Computed properties of InTlBi2 (P3m1)

InTlBi2 was derived from InGaBi2 (P3m1; itself made from GaN by substitution) by replacing Ga by Tl.

How was it computed?
The geometry is from PBEsol (Quantum ESPRESSO, 80 Ry cutoff) under symmetry constraints. Values from the machine-learned potential SevenNet-l3i5, r2SCAN (VASP) and PBE (GPAW) follow a separate relaxation.

Computing times, on virtual CPUs of a shared server
Method | k-points | One run
PBEsol (Quantum ESPRESSO) | 10×10×5 | 2.4 min on 8 CPUs
PBE (GPAW) | 10×10×5 | not given
r2SCAN (VASP) | 10×10×5 | not given
HSE06 (VASP) | 6×6×3 | not given
SevenNet-l3i5 | n/a | under 1 s on 1 CPU
One run is the wall time to compute the 4-atom cell from scratch, at fixed geometry with those k-points, plus any analysis of its bands, orbitals and charges, which differs between methods.

The density of states is a broadened average over interpolated bands, and can be 20% or more from the value at the Fermi level itself. The orbitals' densities at the program's own Fermi level add up to more than the PBEsol density of states. Two such values in three are over 10% too low, and some by half.

Where are the atoms?
data_InTlBi2
_symmetry_space_group_name_H-M 'P3m1'
_symmetry_Int_Tables_number 156
_cell_length_a 4.793
_cell_length_b 4.793
_cell_length_c 7.866
_cell_angle_alpha 90
_cell_angle_beta 90
_cell_angle_gamma 120
loop_
_atom_site_label
_atom_site_fract_x
_atom_site_fract_y
_atom_site_fract_z
Tl1 0.3333 0.6667 0.5009
In1 0 0 0.9989
Bi1 0.3333 0.6667 0.8791
Bi2 0 0 0.3711

What is known of its stability?
At 0 K, SevenNet-l3i5 finds a vibration that is very soft or unstable. In PBEsol it is unstable against its elements.

What does the calculation predict?
Method | Formation energy (eV/atom) | Volume per atom (Å³) | Bulk modulus (GPa) | Density of states at E_F (states/eV per atom)
PBEsol | 0.170 | 39.13 | n/a | 0.12
SevenNet-l3i5 | 0.104 | 42.51 | 26 | n/a
r2SCAN | 0.070 | 39.96 | n/a | 0.07
PBE | 0.107 | 41.17 | n/a | 0.12

It has no band gap in PBEsol, and the states at the Fermi level are mainly Bi p.